Relaxed structures: LuVO4

In LuVO4, one Lu atom in 4 was replaced by Rh or Ir. All runs used one cell of 24 atoms, in which the atoms and the lattice relaxed.

LuVO4 (C2/c), relaxed in HSE06:
{"group": "C2/c", "cell": {"a": 7.028, "b": 11.053, "c": 4.97, "beta": 134.99}, "sites": [["Lu", "4e", 0, 0.125, 0.25], ["O", "8f", 0.147, 0.2948, 0.6422], ["O", "8f", 0.2452, 0.0448, 0.848], ["V", "4e", 0, 0.375, 0.75]]}

LuVO4 (started in C2/c), relaxed in PBEsol:
{"group": "I4_1/a", "origin": 2, "cell": {"a": 4.954, "c": 10.94}, "sites": [["Lu", "4b", 0, 0.25, 0.625], ["O", "16f", 0.1507, 0.4932, 0.7933], ["V", "4a", 0, 0.25, 0.125]]}

LuVO4 (started in C2/c), relaxed in r2SCAN:
{"group": "I4_1/a", "origin": 2, "cell": {"a": 4.97, "c": 10.991}, "sites": [["Lu", "4b", 0, 0.25, 0.625], ["O", "16f", 0.1502, 0.494, 0.7938], ["V", "4a", 0, 0.25, 0.125]]}

LuVO4 (C2/c), relaxed in r2SCAN+rVV10:
{"group": "C2/c", "cell": {"a": 7.007, "b": 10.942, "c": 4.955, "beta": 134.98}, "sites": [["Lu", "4e", 0, 0.125, 0.25], ["O", "8f", 0.1509, 0.2934, 0.6449], ["O", "8f", 0.2439, 0.0434, 0.8427], ["V", "4e", 0, 0.3751, 0.75]]}

Rh substituting for Lu in LuVO4 (C2/c), 1 in 4, spin-polarized, relaxed in HSE06:
24
Lattice="-3.5052 -5.4609 0.0277 -3.5052 5.4609 0.0277 -0.055 0 -7.0108" pbc="T T T"
O -2.27 -0.452 -6.454
O -3.012 2.247 -6.478
Rh -4.43 -4.093 -6.1
V -4.43 1.364 -6.1
O -2.342 -3.214 -5.749
O -6.59 -0.452 -5.746
O -4.771 -2.258 -4.764
O -4.061 0.468 -4.692
Lu -2.672 -1.366 -4.373
V -2.676 4.096 -4.378
O -1.288 0.488 -4.039
O -4.08 3.211 -3.989
O -2.994 -3.205 -2.975
O -5.787 -0.499 -2.932
V -4.402 -4.094 -2.594
Lu -4.402 1.362 -2.594
O -3.017 -0.499 -2.257
O -2.305 2.256 -2.241
O -0.506 0.488 -1.205
O -4.724 3.211 -1.2
Lu -6.132 -1.366 -0.816
V -2.623 -1.365 -0.839
O -4.743 0.468 -0.497
O -4.033 -2.258 -0.425

Rh substituting for Lu in LuVO4 (C2/c), 1 in 4, spin-polarized, relaxed in PBEsol:
24
Lattice="-3.4969 -5.3998 0.0281 -3.4969 5.3998 0.0281 -0.054 0 -6.9925" pbc="T T T"
O -2.98 2.241 -6.45
O -2.27 -0.428 -6.417
Rh -4.418 -4.046 -6.083
V -4.418 1.354 -6.083
O -6.567 -0.428 -5.75
O -2.36 -3.158 -5.744
O -4.742 -2.249 -4.743
O -4.061 0.446 -4.661
Lu -2.67 -1.351 -4.358
V -2.674 4.05 -4.367
O -1.276 0.464 -4.052
O -4.097 3.156 -3.989
O -2.968 -3.153 -2.96
O -5.784 -0.476 -2.9
Lu -4.391 1.346 -2.587
V -0.894 1.347 -2.615
O -2.999 -0.476 -2.274
O -2.318 2.246 -2.243
O -0.513 0.464 -1.178
O -4.686 3.156 -1.186
Lu -6.113 -1.351 -0.816
V -2.612 -1.349 -0.835
O -4.722 0.446 -0.513
O -4.041 -2.249 -0.431

Rh substituting for Lu in LuVO4 (C2/c), 1 in 4, spin-polarized, relaxed in r2SCAN:
24
Lattice="-3.5097 -5.4351 0.0284 -3.5097 5.4351 0.0284 -0.0537 0 -7.0175" pbc="T T T"
O -3.005 2.255 -6.475
O -2.283 -0.441 -6.445
Rh -4.434 -4.071 -6.105
V -4.434 1.36 -6.105
O -2.353 -3.18 -5.763
O -6.585 -0.441 -5.765
O -4.761 -2.256 -4.755
O -4.071 0.458 -4.681
Lu -2.676 -1.36 -4.372
V -2.681 4.076 -4.38
O -1.282 0.468 -4.051
O -4.101 3.186 -3.996
O -2.982 -3.182 -2.973
O -5.798 -0.487 -2.918
Lu -4.407 1.355 -2.596
V -0.898 1.359 -2.624
O -3.016 -0.487 -2.274
O -2.323 2.253 -2.248
O -0.514 0.468 -1.198
O -4.714 3.186 -1.196
Lu -6.138 -1.36 -0.82
V -2.624 -1.359 -0.84
O -4.744 0.458 -0.511
O -4.054 -2.256 -0.437

Rh substituting for Lu in LuVO4 (C2/c), 1 in 4, spin-polarized, relaxed in r2SCAN+rVV10:
24
Lattice="-3.4988 -5.4109 0.0283 -3.4988 5.4109 0.0283 -0.0537 0 -6.9969" pbc="T T T"
O -2.991 2.248 -6.452
O -2.277 -0.434 -6.422
Rh -4.42 -4.052 -6.087
V -4.42 1.355 -6.087
O -2.352 -3.163 -5.75
O -6.564 -0.434 -5.752
O -4.743 -2.251 -4.739
O -4.062 0.451 -4.664
Lu -2.669 -1.353 -4.359
V -2.672 4.058 -4.369
O -1.275 0.462 -4.044
O -4.092 3.167 -3.989
O -2.97 -3.164 -2.961
O -5.784 -0.481 -2.906
Lu -4.394 1.349 -2.589
V -0.895 1.351 -2.617
O -3.003 -0.481 -2.271
O -2.318 2.247 -2.244
O -0.515 0.462 -1.189
O -4.695 3.167 -1.188
Lu -6.119 -1.353 -0.818
V -2.616 -1.353 -0.837
O -4.725 0.451 -0.513
O -4.044 -2.251 -0.438

Ir substituting for Lu in LuVO4 (C2/c), 1 in 4, relaxed in HSE06:
24
Lattice="-3.4124 -5.5968 0.0342 -3.4124 5.5968 0.0342 -0.0399 0 -7.0733" pbc="T T T"
O -2.767 2.197 -6.493
O -2.201 -0.526 -6.438
Ir -0.888 0.903 -6.181
V -4.3 1.433 -6.146
O -6.4 -0.526 -5.854
O -2.422 -3.399 -5.834
O -4.007 0.515 -4.735
O -4.731 -2.126 -4.613
Lu -2.652 -1.433 -4.441
V -2.666 4.317 -4.314
O -1.198 0.536 -4.182
O -4.018 3.302 -4.012
O -2.944 -3.306 -2.977
O -5.736 -0.419 -2.821
V -0.868 1.334 -2.644
Lu -4.28 1.409 -2.61
O -2.825 -0.419 -2.398
O -2.204 2.291 -2.277
O -4.543 3.302 -1.208
O -0.538 0.536 -1.106
V -2.483 -1.28 -0.94
Lu -5.909 -1.433 -0.778
O -3.83 -2.126 -0.606
O -4.554 0.515 -0.485

Ir substituting for Lu in LuVO4 (C2/c), 1 in 4, relaxed in PBEsol:
24
Lattice="-3.3802 -5.5134 0.0298 -3.3802 5.5134 0.0298 -0.0488 0 -7.0992" pbc="T T T"
O -2.678 2.16 -6.516
O -2.194 -0.517 -6.449
Ir -0.888 0.917 -6.204
V -4.268 1.429 -6.175
O -2.478 -3.353 -5.863
O -6.342 -0.517 -5.901
O -3.994 0.495 -4.751
O -4.684 -2.116 -4.622
Lu -2.639 -1.412 -4.459
V -2.657 4.271 -4.329
O -1.189 0.516 -4.238
O -4.011 3.215 -4.058
O -2.906 -3.234 -2.997
O -5.72 -0.383 -2.806
V -0.863 1.293 -2.655
Lu -4.244 1.395 -2.625
O -2.767 -0.383 -2.443
O -2.201 2.28 -2.283
O -4.477 3.215 -1.192
O -0.538 0.516 -1.071
V -2.45 -1.243 -0.95
Lu -5.848 -1.412 -0.791
O -3.803 -2.116 -0.628
O -4.493 0.495 -0.499

Ir substituting for Lu in LuVO4 (C2/c), 1 in 4, relaxed in r2SCAN:
24
Lattice="-3.4081 -5.5474 0.0324 -3.4081 5.5474 0.0324 -0.0438 0 -7.0965" pbc="T T T"
O -2.208 -0.519 -6.451
O -2.734 2.186 -6.517
Ir -0.89 0.915 -6.201
V -4.298 1.433 -6.169
O -2.455 -3.361 -5.853
O -6.389 -0.519 -5.887
O -4.013 0.502 -4.746
O -4.714 -2.128 -4.628
Lu -2.655 -1.422 -4.454
V -2.664 4.281 -4.33
O -1.197 0.522 -4.213
O -4.03 3.25 -4.045
O -2.927 -3.258 -2.99
O -5.744 -0.401 -2.818
V -0.868 1.321 -2.653
Lu -4.277 1.402 -2.621
O -2.81 -0.401 -2.423
O -2.219 2.29 -2.284
O -4.523 3.25 -1.197
O -0.54 0.522 -1.093
V -2.481 -1.267 -0.944
Lu -5.898 -1.422 -0.788
O -3.839 -2.128 -0.614
O -4.54 0.502 -0.495

Ir substituting for Lu in LuVO4 (C2/c), 1 in 4, relaxed in r2SCAN+rVV10:
24
Lattice="-3.3964 -5.5136 0.0308 -3.3964 5.5136 0.0308 -0.0468 0 -7.0836" pbc="T T T"
O -2.719 2.178 -6.506
O -2.207 -0.514 -6.439
Ir -0.89 0.919 -6.19
V -4.286 1.428 -6.16
O -6.366 -0.514 -5.881
O -2.458 -3.336 -5.844
O -4.006 0.495 -4.739
O -4.697 -2.129 -4.623
Lu -2.647 -1.413 -4.447
V -2.654 4.253 -4.325
O -1.197 0.519 -4.21
O -4.02 3.22 -4.047
O -2.916 -3.229 -2.985
O -5.73 -0.394 -2.814
V -0.867 1.312 -2.649
Lu -4.263 1.395 -2.618
O -2.796 -0.394 -2.421
O -2.214 2.284 -2.281
O -4.506 3.22 -1.189
O -0.536 0.519 -1.088
V -2.476 -1.26 -0.941
Lu -5.879 -1.413 -0.789
O -3.829 -2.129 -0.613
O -4.52 0.495 -0.497
